Relaxed structures: GeSi7

In GeSi7, one Ge atom in 4 was replaced by Ga, Sn or Sb. All runs used one cell of 32 atoms, in which the atoms and the lattice relaxed.

Ga substituting for Ge in GeSi7 (Pmm2), 1 in 4, relaxed in PBEsol (VASP):
{"group": "Fmm2", "cell": {"a": 15.438, "b": 15.44, "c": 10.93}, "sites": [["Ga", "4a", 0, 0, 0.2506], ["Ge", "4a", 0, 0, 0.7501], ["Ge", "8d", 0.2498, 0, 0.2488], ["Si", "8b", 0.25, 0.25, 0.25], ["Si", "8c", 0, 0.1263, 0.376], ["Si", "8c", 0, 0.1265, 0.8766], ["Si", "8c", 0, 0.2499, 0.2511], ["Si", "8d", 0.1241, 0, 0.1215], ["Si", "8d", 0.1247, 0, 0.6208], ["Si", "16e", 0.1244, 0.1266, 0.5001], ["Si", "16e", 0.125, 0.2495, 0.1266], ["Si", "16e", 0.1256, 0.1254, 0.9999], ["Si", "16e", 0.2495, 0.1268, 0.3759]]}

Sn substituting for Ge in GeSi7 (Pmm2), 1 in 4, relaxed in PBEsol (VASP):
{"group": "Fmm2", "cell": {"a": 15.517, "b": 15.521, "c": 10.975}, "sites": [["Ge", "4a", 0, 0, 0.2502], ["Ge", "8c", 0, 0.2479, 0.2502], ["Si", "8b", 0.25, 0.25, 0.25], ["Si", "8c", 0, 0.1239, 0.3787], ["Si", "8c", 0, 0.132, 0.8858], ["Si", "8d", 0.1257, 0, 0.1239], ["Si", "8d", 0.1339, 0, 0.6165], ["Si", "8d", 0.248, 0, 0.2497], ["Si", "16e", 0.1269, 0.1261, 0.0021], ["Si", "16e", 0.1271, 0.1259, 0.4979], ["Si", "16e", 0.1274, 0.2494, 0.6248], ["Si", "16e", 0.2494, 0.1256, 0.8728], ["Sn", "4a", 0, 0, 0.75]]}

Sb substituting for Ge in GeSi7 (Pmm2), 1 in 4, relaxed in PBEsol (VASP):
{"group": "Fmm2", "cell": {"a": 15.494, "b": 15.496, "c": 10.97}, "sites": [["Ge", "4a", 0, 0, 0.2501], ["Ge", "8c", 0, 0.2478, 0.2485], ["Sb", "4a", 0, 0, 0.75], ["Si", "8b", 0.25, 0.25, 0.25], ["Si", "8c", 0, 0.1241, 0.3787], ["Si", "8c", 0, 0.134, 0.888], ["Si", "8d", 0.126, 0, 0.124], ["Si", "8d", 0.1359, 0, 0.6145], ["Si", "8d", 0.2478, 0, 0.2514], ["Si", "16e", 0.1264, 0.1268, 0.4978], ["Si", "16e", 0.1276, 0.2497, 0.6244], ["Si", "16e", 0.1278, 0.1254, 0.0022], ["Si", "16e", 0.2497, 0.1256, 0.8731]]}
